Relaxed structures: Hf3Nb4N7

In Hf3Nb4N7, every Nb atom was replaced by V or Ta. Each began in the structure of Hf3Nb4N7, and the atoms and the lattice relaxed within its symmetry.

Hf3Nb4N7 (C2/m), relaxed in PBEsol (our DFT code):
{"group": "C2/m", "cell": {"a": 10.308, "b": 3.123, "c": 9.568, "beta": 94.19}, "sites": [["Hf", "2a", 0, 0, 0], ["Hf", "4i", 0.1396, 0, 0.5759], ["N", "2d", 0, 0.5, 0.5], ["N", "4i", 0.0721, 0, 0.7875], ["N", "4i", 0.1417, 0.5, 0.0597], ["N", "4i", 0.2171, 0, 0.3659], ["Nb", "4i", 0.0843, 0.5, 0.2803], ["Nb", "4i", 0.23, 0.5, 0.8498]]}

Hf3Nb4N7 (C2/m), relaxed in SOGGA (VASP):
{"group": "C2/m", "cell": {"a": 10.277, "b": 3.111, "c": 9.515, "beta": 94.28}, "sites": [["Hf", "2a", 0, 0, 0], ["Hf", "4i", 0.1399, 0, 0.5754], ["N", "2d", 0, 0.5, 0.5], ["N", "4i", 0.0723, 0, 0.7876], ["N", "4i", 0.1414, 0.5, 0.0599], ["N", "4i", 0.2173, 0, 0.3656], ["Nb", "4i", 0.0832, 0.5, 0.2807], ["Nb", "4i", 0.2292, 0.5, 0.8503]]}

Hf3Nb4N7 (C2/m), relaxed in r2SCAN+SOC (our DFT code):
{"group": "C2/m", "cell": {"a": 10.358, "b": 3.14, "c": 9.693, "beta": 93.6}, "sites": [["Hf", "2a", 0, 0, 0], ["Hf", "4i", 0.1378, 0, 0.578], ["N", "2d", 0, 0.5, 0.5], ["N", "4i", 0.0711, 0, 0.7874], ["N", "4i", 0.1405, 0.5, 0.0573], ["N", "4i", 0.2189, 0, 0.3698], ["Nb", "4i", 0.0898, 0.5, 0.2787], ["Nb", "4i", 0.2337, 0.5, 0.848]]}

Hf3Nb4N7 (C2/m), relaxed in HSE06 (our DFT code):
{"group": "C2/m", "cell": {"a": 10.318, "b": 3.13, "c": 9.658, "beta": 93.58}, "sites": [["Hf", "2a", 0, 0, 0], ["Hf", "4i", 0.1377, 0, 0.5776], ["N", "2d", 0, 0.5, 0.5], ["N", "4i", 0.0713, 0, 0.7874], ["N", "4i", 0.1413, 0.5, 0.0578], ["N", "4i", 0.2181, 0, 0.3687], ["Nb", "4i", 0.09, 0.5, 0.2782], ["Nb", "4i", 0.2343, 0.5, 0.8478]]}

Hf3Nb4N7 (C2/m), relaxed in HISS (our DFT code):
{"group": "C2/m", "cell": {"a": 10.301, "b": 3.122, "c": 9.646, "beta": 93.32}, "sites": [["Hf", "2a", 0, 0, 0], ["Hf", "4i", 0.1368, 0, 0.5772], ["N", "2d", 0, 0.5, 0.5], ["N", "4i", 0.0714, 0, 0.7873], ["N", "4i", 0.1408, 0.5, 0.057], ["N", "4i", 0.2188, 0, 0.3696], ["Nb", "4i", 0.0909, 0.5, 0.2776], ["Nb", "4i", 0.2351, 0.5, 0.8474]]}

Hf3Nb4N7 (C2/m), relaxed in vdW-DF-C09 (SIESTA):
{"group": "C2/m", "cell": {"a": 10.333, "b": 3.132, "c": 9.612, "beta": 94.05}, "sites": [["Hf", "2a", 0, 0, 0], ["Hf", "4i", 0.1391, 0, 0.5764], ["N", "2d", 0, 0.5, 0.5], ["N", "4i", 0.072, 0, 0.7877], ["N", "4i", 0.1413, 0.5, 0.0589], ["N", "4i", 0.2177, 0, 0.3671], ["Nb", "4i", 0.0851, 0.5, 0.2802], ["Nb", "4i", 0.2307, 0.5, 0.8495]]}

Hf3V4N7 (C2/m), relaxed in PBEsol (our DFT code):
{"group": "C2/m", "cell": {"a": 9.955, "b": 3.02, "c": 9.309, "beta": 94.24}, "sites": [["Hf", "2a", 0, 0, 0], ["Hf", "4i", 0.1399, 0, 0.5826], ["N", "2d", 0, 0.5, 0.5], ["N", "4i", 0.0694, 0, 0.7874], ["N", "4i", 0.1502, 0.5, 0.0659], ["N", "4i", 0.2098, 0, 0.3543], ["V", "4i", 0.0927, 0.5, 0.2739], ["V", "4i", 0.2345, 0.5, 0.8497]]}

Hf3V4N7 (C2/m), relaxed in r2SCAN+SOC (our DFT code):
{"group": "C2/m", "cell": {"a": 10.024, "b": 3.037, "c": 9.398, "beta": 93.79}, "sites": [["Hf", "2a", 0, 0, 0], ["Hf", "4i", 0.1377, 0, 0.5843], ["N", "2d", 0, 0.5, 0.5], ["N", "4i", 0.068, 0, 0.7873], ["N", "4i", 0.1483, 0.5, 0.064], ["N", "4i", 0.2129, 0, 0.3576], ["V", "4i", 0.0972, 0.5, 0.2724], ["V", "4i", 0.2374, 0.5, 0.8487]]}

Hf3V4N7 (C2/m), relaxed in HSE06 (our DFT code):
{"group": "C2/m", "cell": {"a": 9.999, "b": 3.027, "c": 9.398, "beta": 93.45}, "sites": [["Hf", "2a", 0, 0, 0], ["Hf", "4i", 0.1368, 0, 0.5852], ["N", "2d", 0, 0.5, 0.5], ["N", "4i", 0.0677, 0, 0.7875], ["N", "4i", 0.1483, 0.5, 0.064], ["N", "4i", 0.2134, 0, 0.3581], ["V", "4i", 0.1005, 0.5, 0.2706], ["V", "4i", 0.2396, 0.5, 0.8468]]}

Hf3V4N7 (C2/m), relaxed in HISS (our DFT code):
{"group": "C2/m", "cell": {"a": 9.974, "b": 3.018, "c": 9.388, "beta": 93.28}, "sites": [["Hf", "2a", 0, 0, 0], ["Hf", "4i", 0.1363, 0, 0.5856], ["N", "2d", 0, 0.5, 0.5], ["N", "4i", 0.0673, 0, 0.7875], ["N", "4i", 0.1475, 0.5, 0.0635], ["N", "4i", 0.2145, 0, 0.3595], ["V", "4i", 0.1021, 0.5, 0.2693], ["V", "4i", 0.2403, 0.5, 0.8458]]}

Hf3Ta4N7 (C2/m), relaxed in PBEsol (our DFT code):
{"group": "C2/m", "cell": {"a": 10.287, "b": 3.114, "c": 9.553, "beta": 94.51}, "sites": [["Hf", "2a", 0, 0, 0], ["Hf", "4i", 0.1408, 0, 0.5753], ["N", "2d", 0, 0.5, 0.5], ["N", "4i", 0.0727, 0, 0.788], ["N", "4i", 0.145, 0.5, 0.0605], ["N", "4i", 0.2134, 0, 0.364], ["Ta", "4i", 0.0802, 0.5, 0.2798], ["Ta", "4i", 0.2268, 0.5, 0.8491]]}

Hf3Ta4N7 (C2/m), relaxed in SOGGA (VASP):
{"group": "C2/m", "cell": {"a": 10.269, "b": 3.105, "c": 9.507, "beta": 94.54}, "sites": [["Hf", "2a", 0, 0, 0], ["Hf", "4i", 0.1406, 0, 0.5748], ["N", "2d", 0, 0.5, 0.5], ["N", "4i", 0.0727, 0, 0.788], ["N", "4i", 0.144, 0.5, 0.0607], ["N", "4i", 0.2142, 0, 0.3642], ["Ta", "4i", 0.0797, 0.5, 0.2805], ["Ta", "4i", 0.2263, 0.5, 0.8497]]}

Hf3Ta4N7 (C2/m), relaxed in r2SCAN+SOC (our DFT code):
{"group": "C2/m", "cell": {"a": 10.321, "b": 3.126, "c": 9.683, "beta": 93.81}, "sites": [["Hf", "2a", 0, 0, 0], ["Hf", "4i", 0.1385, 0, 0.5768], ["N", "2d", 0, 0.5, 0.5], ["N", "4i", 0.0726, 0, 0.7884], ["N", "4i", 0.1434, 0.5, 0.0566], ["N", "4i", 0.2157, 0, 0.3687], ["Ta", "4i", 0.0865, 0.5, 0.2787], ["Ta", "4i", 0.2329, 0.5, 0.8473]]}

Hf3Ta4N7 (C2/m), relaxed in HSE06 (our DFT code):
{"group": "C2/m", "cell": {"a": 10.295, "b": 3.129, "c": 9.65, "beta": 93.85}, "sites": [["Hf", "2a", 0, 0, 0], ["Hf", "4i", 0.1385, 0, 0.5759], ["N", "2d", 0, 0.5, 0.5], ["N", "4i", 0.0727, 0, 0.7881], ["N", "4i", 0.1433, 0.5, 0.0571], ["N", "4i", 0.2157, 0, 0.3678], ["Ta", "4i", 0.0868, 0.5, 0.2788], ["Ta", "4i", 0.2336, 0.5, 0.8477]]}

Hf3Ta4N7 (C2/m), relaxed in HISS (our DFT code):
{"group": "C2/m", "cell": {"a": 10.269, "b": 3.116, "c": 9.649, "beta": 93.54}, "sites": [["Hf", "2a", 0, 0, 0], ["Hf", "4i", 0.1377, 0, 0.5761], ["N", "2d", 0, 0.5, 0.5], ["N", "4i", 0.0727, 0, 0.7882], ["N", "4i", 0.143, 0.5, 0.0561], ["N", "4i", 0.2162, 0, 0.3691], ["Ta", "4i", 0.0879, 0.5, 0.2782], ["Ta", "4i", 0.2346, 0.5, 0.847]]}

Hf3Ta4N7 (C2/m), relaxed in vdW-DF-C09 (SIESTA):
{"group": "C2/m", "cell": {"a": 10.315, "b": 3.123, "c": 9.602, "beta": 94.32}, "sites": [["Hf", "2a", 0, 0, 0], ["Hf", "4i", 0.1401, 0, 0.5755], ["N", "2d", 0, 0.5, 0.5], ["N", "4i", 0.0729, 0, 0.7883], ["N", "4i", 0.1444, 0.5, 0.0594], ["N", "4i", 0.2142, 0, 0.3655], ["Ta", "4i", 0.0813, 0.5, 0.2799], ["Ta", "4i", 0.2282, 0.5, 0.8487]]}

Hf3V4N7 (C2/m), held on the lattice of Hf3Nb4N7, relaxed in r2SCAN (our DFT code):
{"group": "C2/m", "cell": {"a": 10.362, "b": 3.14, "c": 9.696, "beta": 93.6}, "sites": [["Hf", "2a", 0, 0, 0], ["Hf", "4i", 0.1334, 0, 0.5905], ["N", "2d", 0, 0.5, 0.5], ["N", "4i", 0.0634, 0, 0.7867], ["N", "4i", 0.1453, 0.5, 0.0632], ["N", "4i", 0.2197, 0, 0.3553], ["V", "4i", 0.1071, 0.5, 0.269], ["V", "4i", 0.2423, 0.5, 0.8509]]}

Hf3V4N7 (C2/m), held on the lattice of Hf3Nb4N7, relaxed in PBEsol (our DFT code):
{"group": "C2/m", "cell": {"a": 10.308, "b": 3.123, "c": 9.568, "beta": 94.19}, "sites": [["Hf", "2a", 0, 0, 0], ["Hf", "4i", 0.1361, 0, 0.5873], ["N", "2d", 0, 0.5, 0.5], ["N", "4i", 0.065, 0, 0.7865], ["N", "4i", 0.1476, 0.5, 0.065], ["N", "4i", 0.2155, 0, 0.3532], ["V", "4i", 0.1021, 0.5, 0.2715], ["V", "4i", 0.24, 0.5, 0.8523]]}

Hf3V4N7 (C2/m), held on the lattice of Hf3Nb4N7, relaxed in r2SCAN+SOC (our DFT code):
{"group": "C2/m", "cell": {"a": 10.359, "b": 3.14, "c": 9.693, "beta": 93.6}, "sites": [["Hf", "2a", 0, 0, 0], ["Hf", "4i", 0.1335, 0, 0.5904], ["N", "2d", 0, 0.5, 0.5], ["N", "4i", 0.0635, 0, 0.7867], ["N", "4i", 0.1451, 0.5, 0.0631], ["N", "4i", 0.2198, 0, 0.3555], ["V", "4i", 0.1069, 0.5, 0.2691], ["V", "4i", 0.2421, 0.5, 0.8509]]}

Hf3V4N7 (C2/m), held on the lattice of Hf3Nb4N7, relaxed in HSE06 (our DFT code):
{"group": "C2/m", "cell": {"a": 10.316, "b": 3.131, "c": 9.658, "beta": 93.6}, "sites": [["Hf", "2a", 0, 0, 0], ["Hf", "4i", 0.1337, 0, 0.5906], ["N", "2d", 0, 0.5, 0.5], ["N", "4i", 0.0644, 0, 0.7872], ["N", "4i", 0.1449, 0.5, 0.0641], ["N", "4i", 0.2198, 0, 0.3561], ["V", "4i", 0.109, 0.5, 0.2681], ["V", "4i", 0.2434, 0.5, 0.8485]]}

Hf3V4N7 (C2/m), held on the lattice of Hf3Nb4N7, relaxed in HISS (our DFT code):
{"group": "C2/m", "cell": {"a": 10.303, "b": 3.121, "c": 9.646, "beta": 93.33}, "sites": [["Hf", "2a", 0, 0, 0], ["Hf", "4i", 0.134, 0, 0.5906], ["N", "2d", 0, 0.5, 0.5], ["N", "4i", 0.0656, 0, 0.7879], ["N", "4i", 0.1435, 0.5, 0.0654], ["N", "4i", 0.2209, 0, 0.3589], ["V", "4i", 0.1112, 0.5, 0.2678], ["V", "4i", 0.2426, 0.5, 0.8467]]}
